Computed properties of Ta3NbCr2N6 (P3)

This crystal was derived from TaNbN2 (P-6; itself made from TaN by substitution) by replacing 66.7% of the Nb by Cr in an ordered pattern.

How was it computed?
We optimised the atoms and lattice with plane-wave PBEsol in VASP, keeping the symmetry. For comparison we relaxed it with the machine-learned potential SevenNet-0.

Computing times, on virtual CPUs of a shared server
Method | k-points | One run
PBEsol (VASP) | 8×8×6 | 3.4 min on 8 CPUs
SevenNet-0 | n/a | under 1 s on 1 CPU
One run is the wall time to compute the 12-atom cell from scratch, at fixed geometry with those k-points, plus any analysis of its bands, orbitals and charges, which differs between methods.

Bulk Ta3NbCr2N6 was computed with parallel spins. At its relaxed geometry under PBEsol, one antiparallel start ends about 110 meV per magnetic atom higher, and no other order was tried.

What does the calculation predict?
Property | Method and value
Formation energy (eV/atom) | PBEsol gives −1.029, SevenNet-0 gives −0.717
Spin moment per atom (μB) | PBEsol gives 0.18
Volume per atom (Å³) | PBEsol gives 10.54, SevenNet-0 gives 10.94
Bulk modulus (GPa) | SevenNet-0 gives 229

It has no band gap in PBEsol, and the states at the Fermi level are mainly Cr d.

What is known of its stability?
At 0 K, SevenNet-0 finds no imaginary vibration in a supercell of 48 atoms.

Where are the atoms?
{"space_group": "P3 (No. 143)", "abc_angstrom": [5.084, 5.084, 5.652], "angles": [90, 90, 120], "sites": [["N", "3d", 0.0026, 0.3939, 0.0047], ["N", "3d", 0.0045, 0.3765, 0.493], ["Cr", "1b", 0.3333, 0.6667, 0.247], ["Cr", "1a", 0, 0, 0.5171], ["Nb", "1b", 0.3333, 0.6667, 0.7456], ["Ta", "1a", 0, 0, 0.9999], ["Ta", "1c", 0.6667, 0.3333, 0.2518], ["Ta", "1c", 0.6667, 0.3333, 0.7456]]}